Computed properties of MnPdNi2 (Pmmm)

MnPdNi2 was derived from MnFeNi2 (Pmmm; itself made from NiFe by substitution) by replacing Fe by Pd.

How was it computed?
Structure relaxed by PBEsol in the program VASP. Also run on that structure: r2SCAN (our DFT code). Relaxed separately: the machine-learned potential PET-OMat-S.

Computing times, on virtual CPUs of a shared Intel Xeon (Granite Rapids) server
Method | k-points | One run
PBEsol (VASP) | 10×10×8 | not given
r2SCAN (our DFT code) | 10×10×8 | 4.8 min on 4 CPUs
PET-OMat-S | n/a | under 1 s on 1 CPU
One run is the wall time to compute the 8-atom cell from scratch, at fixed geometry with those k-points, plus any analysis of its bands, orbitals and charges, which differs between methods.

The density of states is a broadened average over interpolated bands, and can be 20% or more from the value at the Fermi level itself. The formation energy's elemental references include antiferromagnetic fcc Mn. Bulk MnPdNi2 was computed with one antiparallel order, which can lower its symmetry. At its relaxed geometry under PBEsol, the parallel order ends about 130 meV per magnetic atom higher, and no other order was tried.

What does the calculation predict?
Property | Method and value
Formation energy (eV/atom) | PBEsol gives −0.035, PET-OMat-S gives −0.059
Volume per atom (Å³) | PBEsol gives 11.89, PET-OMat-S gives 12.59
Density of states within 0.4 eV of E_F (states/eV per atom) | PBEsol gives 1.11, r2SCAN gives 0.96

It has no band gap in PBEsol, and the states at the Fermi level are mainly Ni d and Mn d.

What is known of its stability?
At 0 K, PET-OMat-S finds a vibration that is very soft or unstable.

Where are the atoms?
The crystal is orthorhombic (Pmmm). Its 8-atom cell in fractional coordinates:
a, b, c = 4.348, 4.348, 5.247 Å; α, β, γ = 90°, 90°, 106.4°
Mn 0 0 0.5
Mn 0.5 0.5 0.5
Pd 0 0 0
Pd 0.5 0.5 0
Ni 0 0.5 0.2647
Ni 0 0.5 0.7353
Ni 0.5 0 0.2647
Ni 0.5 0 0.7353